Relaxed structures: InGaSe2

Biaxial strain was applied to a sheet of InGaSe2 in its plane. Positive strain is tensile. Only the atoms relaxed in the strained cells.

A sheet of InGaSe2, +1% biaxial strain in its plane, relaxed in PBEsol (GPAW):
4
Lattice="3.9003 0 0 -1.9501 3.3777 0 0 0 18.1146" pbc="T T F"
Se 1.95 1.126 6.526
Ga 0 2.252 7.649
In 0 2.252 10.252
Se 1.95 1.126 11.583

A sheet of InGaSe2, +2% biaxial strain in its plane, relaxed in PBEsol (GPAW):
4
Lattice="3.9389 0 0 -1.9694 3.4112 0 0 0 18.1146" pbc="T T F"
Se 1.969 1.137 6.544
Ga 0 2.274 7.649
In 0 2.274 10.254
Se 1.969 1.137 11.563

A sheet of InGaSe2, +4% biaxial strain in its plane, relaxed in PBEsol (GPAW):
4
Lattice="4.0161 0 0 -2.0081 3.478 0 0 0 18.1146" pbc="T T F"
Se 2.008 1.159 6.582
Ga 0 2.319 7.649
In 0 2.319 10.258
Se 2.008 1.159 11.522
